Tetragonal Ti3Ru2Ga from first principles

This crystal was modelled from Ti3Fe2Ga (P4/mmm) by replacing Fe by Ru.

Method
We optimised the atoms and lattice with plane-wave r2SCAN in our DFT code, keeping the symmetry. For comparison we relaxed it with the hybrid HSE06 (our DFT code), PBEsol (our DFT code) and the machine-learned potential MACE-MPA-0.

Computing times, on virtual CPUs of a shared AMD EPYC server
Method | k-points | One run
r2SCAN (our DFT code) | 13×13×4 | 46 s on 1 CPU
r2SCAN (VASP) | 13×13×4 | not given
PBEsol (our DFT code) | 13×13×4 | 30 s on 1 CPU
r2SCAN (our DFT code, second run) | 13×13×4 | 30 s on 1 CPU
MS-B86bl (VASP) | 13×13×4 | not given
HSE06 (our DFT code) | 11×11×3 | 44 s on 4 CPUs
MACE-MPA-0 | n/a | under 1 s on 1 CPU
One run is the wall time to compute the 6-atom cell from scratch, at fixed geometry with those k-points, plus any analysis of its bands, orbitals and charges, which differs between methods.

HSE06 tends to make a metal's bands too wide and its moments too large, so a GGA is often nearer to measurement. The density of states is a broadened average over interpolated bands, and can be 20% or more from the value at the Fermi level itself.

Structure
The crystal is tetragonal (P4/mmm). Its primitive cell in POSCAR format:
Ti3Ru2Ga
1.0
3.1011 0 0
0 3.1011 0
0 0 9.2109
Ti Ru Ga
3 2 1
Direct
0 0 0
0 0 0.3238
0 0 0.6762
0.5 0.5 0.1658
0.5 0.5 0.8342
0.5 0.5 0.5

Properties
Property | r2SCAN | HSE06 | PBEsol | MACE-MPA-0
Formation energy (eV/atom) | −0.685 | −0.760 | −0.633 | −0.616
Volume per atom (Å³) | 14.76 | 14.61 | 14.49 | 15.03
Bulk modulus (GPa) | n/a | 193 | 185 | 156
Density of states at E_F (states/eV per atom) | 0.62 | 0.40 | 0.62 | n/a
Shear modulus (GPa) | n/a | n/a | 76 | 51
Debye temperature from elasticity (K) | n/a | n/a | 423 | 349
Highest phonon at Γ (cm⁻¹) | 332 | 341 | 330 | 278

It has no band gap in r2SCAN, and the states at the Fermi level are mainly Ti d and Ru d. It has none in HSE06 either.

Stability
At 0 K, r2SCAN finds no imaginary vibration at the zone centre.